Relaxed structures: Sr2PdO4

In Sr2PdO4, one O atom in 16 (next to 1 Pd) was replaced by N or Cl. All runs used one cell of 28 atoms, in which the atoms and the lattice relaxed.

Sr2PdO4 (Pbam), relaxed in r2SCAN:
{"group": "Pbam", "cell": {"a": 6.094, "b": 9.836, "c": 3.311}, "sites": [["O", "4g", 0.1968, 0.0504, 0], ["O", "4h", 0.1292, 0.8112, 0.5], ["Pd", "2b", 0, 0, 0.5], ["Sr", "4g", 0.0791, 0.3188, 0]]}

Sr2PdO4 (Pbam), relaxed in PBEsol:
{"group": "Pbam", "cell": {"a": 6.048, "b": 9.756, "c": 3.301}, "sites": [["O", "4g", 0.1959, 0.0509, 0], ["O", "4h", 0.1298, 0.8103, 0.5], ["Pd", "2b", 0, 0, 0.5], ["Sr", "4g", 0.0794, 0.319, 0]]}

Sr2PdO4 (Pbam), relaxed in r2SCAN+rVV10:
{"group": "Pbam", "cell": {"a": 6.067, "b": 9.79, "c": 3.298}, "sites": [["O", "4g", 0.1971, 0.0511, 0], ["O", "4h", 0.1305, 0.811, 0.5], ["Pd", "2b", 0, 0, 0.5], ["Sr", "4g", 0.0773, 0.3197, 0]]}

N substituting for O (next to 1 Pd) in Sr2PdO4 (Pbam), 1 in 16, spin-polarized, relaxed in r2SCAN:
28
Lattice="0 0 6.6278 6.1146 -0.0025 3.3139 -0.004 9.8604 0" pbc="T T T"
O 2.266 3.076 1.657
Pd 3.042 4.931 1.657
N 0.767 8.079 1.657
Pd 0.001 9.857 1.657
O 1.207 0.494 3.323
Sr 3.547 1.795 3.319
Sr 0.479 3.124 3.31
O 4.243 4.433 3.303
O 1.846 5.43 3.318
Sr 5.616 6.67 3.293
Sr 2.62 8.084 3.34
O 4.909 9.356 3.315
O 5.299 1.913 4.971
O 2.257 3.072 4.971
Pd 3.047 4.924 4.971
O 3.865 6.77 4.971
O 0.793 7.99 4.971
Pd -0.002 9.853 4.971
O 1.207 0.494 6.618
Sr 3.547 1.795 6.623
Sr 0.479 3.124 6.631
O 4.243 4.433 6.639
O 1.846 5.43 6.623
Sr 5.616 6.67 6.649
Sr 2.62 8.084 6.601
O 4.909 9.356 6.627
O 5.325 1.844 8.285
O 3.835 6.793 8.285

N substituting for O (next to 1 Pd) in Sr2PdO4 (Pbam), 1 in 16, spin-polarized, relaxed in PBEsol:
28
Lattice="0 0 6.6125 6.068 0.0003 3.3062 0.0004 9.7638 0" pbc="T T T"
O 2.248 3.035 1.653
Pd 3.023 4.884 1.653
N 0.765 7.993 1.653
Pd 0.009 9.748 1.653
O 1.193 0.496 3.31
Sr 3.524 1.776 3.311
Sr 0.481 3.097 3.302
O 4.209 4.387 3.298
O 1.841 5.383 3.309
Sr 5.576 6.614 3.287
Sr 2.592 8.007 3.331
O 4.878 9.262 3.31
O 5.264 1.893 4.959
O 2.238 3.031 4.959
Pd 3.027 4.878 4.959
O 3.841 6.715 4.959
O 0.793 7.904 4.959
Pd 0.002 9.758 4.959
O 1.193 0.496 6.608
Sr 3.524 1.776 6.608
Sr 0.481 3.097 6.616
O 4.209 4.387 6.621
O 1.841 5.383 6.609
Sr 5.576 6.614 6.631
Sr 2.592 8.007 6.588
O 4.878 9.262 6.609
O 5.282 1.842 8.266
O 3.813 6.737 8.266

N substituting for O (next to 1 Pd) in Sr2PdO4 (Pbam), 1 in 16, spin-polarized, relaxed in r2SCAN+rVV10:
28
Lattice="0 0 6.6022 6.0866 -0.0015 3.3011 -0.0025 9.8119 0" pbc="T T T"
O 2.247 3.059 1.651
Pd 3.029 4.907 1.651
N 0.772 8.036 1.651
Pd 0.002 9.809 1.651
O 1.204 0.499 3.311
Sr 3.519 1.778 3.306
Sr 0.466 3.12 3.298
O 4.227 4.404 3.29
O 1.837 5.411 3.306
Sr 5.603 6.63 3.28
Sr 2.619 8.052 3.328
O 4.887 9.304 3.302
O 5.268 1.905 4.952
O 2.239 3.055 4.952
Pd 3.035 4.899 4.952
O 3.858 6.738 4.952
O 0.798 7.949 4.952
Pd 0 9.805 4.952
O 1.204 0.499 6.593
Sr 3.519 1.778 6.598
Sr 0.466 3.12 6.605
O 4.227 4.404 6.613
O 1.837 5.411 6.598
Sr 5.603 6.63 6.624
Sr 2.619 8.052 6.575
O 4.887 9.304 6.601
O 5.293 1.839 8.253
O 3.827 6.762 8.253

Cl substituting for O (next to 1 Pd) in Sr2PdO4 (Pbam), 1 in 16, spin-polarized, relaxed in r2SCAN:
28
Lattice="0 0 6.8255 6.1326 0.0329 3.4127 0.0535 9.8709 0" pbc="T T T"
O 2.271 3.084 1.706
Pd 3.04 4.939 1.706
Cl 0.837 7.939 1.706
Sr 5.602 6.586 3.261
O 4.916 9.449 3.288
Sr 3.574 1.831 3.397
Sr 0.538 3.067 3.433
O 4.252 4.441 3.382
O 1.886 5.428 3.445
O 1.264 0.542 3.554
Sr 2.778 8.175 3.553
Pd 0.004 0.014 5.119
Pd 6.061 0.196 5.119
O 5.311 2.004 5.119
O 2.304 3.122 5.119
Pd 3.096 4.943 5.119
O 4.026 6.781 5.119
O 0.841 7.976 5.119
O 1.264 0.542 6.685
Sr 2.778 8.175 6.686
Sr 3.574 1.831 6.842
Sr 0.538 3.067 6.805
O 1.886 5.428 6.793
O 4.252 4.441 6.856
Sr 5.602 6.586 6.978
O 4.916 9.449 6.951
O 5.354 1.92 8.532
O 3.789 6.832 8.532

Cl substituting for O (next to 1 Pd) in Sr2PdO4 (Pbam), 1 in 16, spin-polarized, relaxed in PBEsol:
28
Lattice="0 0 6.7899 6.0649 0.006 3.3949 0.0099 9.8323 0" pbc="T T T"
O 2.228 3.054 1.697
Pd 2.987 4.907 1.697
Cl 0.787 7.917 1.697
Sr 5.523 6.503 3.248
O 4.833 9.408 3.307
Sr 3.518 1.822 3.38
Sr 0.513 3.082 3.412
O 4.196 4.392 3.364
O 1.835 5.408 3.418
O 1.218 0.535 3.497
Sr 2.721 8.101 3.532
Pd 5.997 0.166 5.092
O 5.244 1.97 5.092
O 2.255 3.084 5.092
Pd 3.045 4.906 5.092
O 3.966 6.739 5.092
O 0.798 7.952 5.092
O 1.218 0.535 6.688
Sr 2.721 8.101 6.652
Sr 3.518 1.822 6.805
Sr 0.513 3.082 6.773
O 4.196 4.392 6.821
O 1.835 5.408 6.767
Sr 5.523 6.503 6.937
O 4.833 9.408 6.878
Pd 6.064 0.025 8.487
O 5.285 1.885 8.487
O 3.731 6.801 8.487

Cl substituting for O (next to 1 Pd) in Sr2PdO4 (Pbam), 1 in 16, spin-polarized, relaxed in r2SCAN+rVV10:
28
Lattice="0 0 6.7979 6.1064 0.0388 3.3989 0.0631 9.8247 0" pbc="T T T"
O 2.254 3.071 1.699
Pd 3.032 4.919 1.699
Cl 0.85 7.896 1.699
Sr 5.594 6.555 3.245
O 4.91 9.403 3.275
Sr 3.549 1.819 3.383
Sr 0.524 3.066 3.419
O 4.241 4.416 3.366
O 1.881 5.412 3.43
O 1.261 0.546 3.536
Sr 2.781 8.142 3.54
Pd 0.007 0.013 5.098
Pd 6.037 0.201 5.098
O 5.281 2.004 5.098
O 2.287 3.109 5.098
Pd 3.089 4.922 5.098
O 4.027 6.751 5.098
O 0.853 7.935 5.098
O 1.261 0.546 6.661
Sr 2.781 8.142 6.657
Sr 3.549 1.819 6.814
Sr 0.524 3.066 6.778
O 4.241 4.416 6.831
O 1.881 5.412 6.767
O 4.91 9.403 6.921
Sr 5.594 6.555 6.952
O 5.326 1.918 8.497
O 3.783 6.808 8.497
